Computed properties of TiTaRuCo (P4mm)

The starting structure is that of TiRu (Pm-3m), with half of the Ru replaced by Co and half of the Ti replaced by Ta in one ordered arrangement.

We optimised the atoms and lattice with plane-wave PBE in VASP, keeping the symmetry. For comparison we relaxed it with the machine-learned potential PET-OMat-S.

Computing times, on virtual CPUs of a shared server
Method | k-points | One run
PBE (VASP) | 13×13×7 | 3.5 min on 1 CPU
PET-OMat-S | n/a | under 1 s on 1 CPU
One run is the wall time to compute the 4-atom cell from scratch, at fixed geometry with those k-points, plus any analysis of its bands, orbitals and charges, which differs between methods.

The density of states is a broadened average over interpolated bands, and can be 20% or more from the value at the Fermi level itself. The Fermi velocity is from interpolated bands, which at times puts it 10 to 20% too low. Bulk TiTaRuCo was computed with parallel spins. At its relaxed geometry under PBE, the lower of two antiparallel starts ends within 15 meV per magnetic atom, so the true order is left open.

{"space_group": "P4mm (No. 99)", "abc_angstrom": [3.08, 3.08, 6.178], "angles": [90, 90, 90], "sites": [["Ti", "1a", 0, 0, 0.0072], ["Co", "1b", 0.5, 0.5, 0.2424], ["Ru", "1b", 0.5, 0.5, 0.7571], ["Ta", "1a", 0, 0, 0.4934]]}

Property | PBE | PET-OMat-S
Formation energy (eV/atom) | −0.400 | −0.400
Spin moment per atom (μB) | 0.39 | n/a
Volume per atom (Å³) | 14.65 | 14.65
Bulk modulus (GPa) | n/a | 201
Density of states at E_F (states/eV per atom) | 0.69 | n/a
Highest phonon at Γ (cm⁻¹) | 289 | 282
Mean Fermi velocity (10⁵ m/s) | 3.0 | n/a

It has no band gap in PBE, and the states at the Fermi level are mainly Co d, Ta d and Ti d.

At 0 K, PBE finds no imaginary vibration at the zone centre.